Na3Ta2SbO9 (P-3m1)

This crystal was derived from NaTaO3 (Pm-3m) by replacing 33.3% of the Ta by Sb in an ordered pattern.

How was it computed?
Structure relaxed by LDA in the program VASP. Relaxed separately: the machine-learned potential SevenNet-l3i5.

Computing times, on virtual CPUs of a shared server
Method | k-points | One run
LDA (VASP) | 7×7×5 | 4.5 min on 1 CPU
SevenNet-l3i5 | n/a | 1.3 s on 1 CPU
One run is the wall time to compute the 15-atom cell from scratch, at fixed geometry with those k-points, plus any analysis of its bands, orbitals and charges, which differs between methods.

A machine-learned potential finds that this structure, once disturbed, distorts and gains at least 15 meV per atom.

Where are the atoms?
The crystal is trigonal (P-3m1). Its primitive cell in extended XYZ format, in Å:
15
Lattice="3.9131 0 3.9131 0 3.9131 3.9131 -3.913 -3.913 3.913" pbc="T T T"
O 1.953 0.003 1.96
O 1.957 0 5.87
O -1.953 -0.003 5.866
O 0.003 1.953 1.96
O 0 1.957 5.87
O -0.003 -1.953 5.866
O -1.953 -1.953 3.916
O 1.953 1.953 3.91
O 1.957 1.957 7.826
Na -0.017 -0.017 0.017
Na 0 0 3.913
Na 0.017 0.017 7.81
Sb -1.956 -1.956 5.87
Ta 1.962 1.962 5.864
Ta -1.962 -1.962 1.962

Ta has 6 O at 1.95 to 1.96 Å; Sb has 6 O at 1.95 Å.

What is known of its stability?
At 0 K, SevenNet-l3i5 finds it unstable, with imaginary vibration at the zone centre (down to 61i cm⁻¹).

What does the calculation predict?
Property | Method and value
Band gap (eV) | LDA gives 3.21
Formation energy (eV/atom) | LDA gives −2.617, SevenNet-l3i5 gives −2.277
Volume per atom (Å³) | LDA gives 11.98, SevenNet-l3i5 gives 12.52
Bulk modulus (GPa) | SevenNet-l3i5 gives 186
Harmonic-mean electron mass (m_e) | LDA gives 0.836

In LDA the gap is indirect; the valence edge is mainly O p; the conduction edge is mainly Ta d.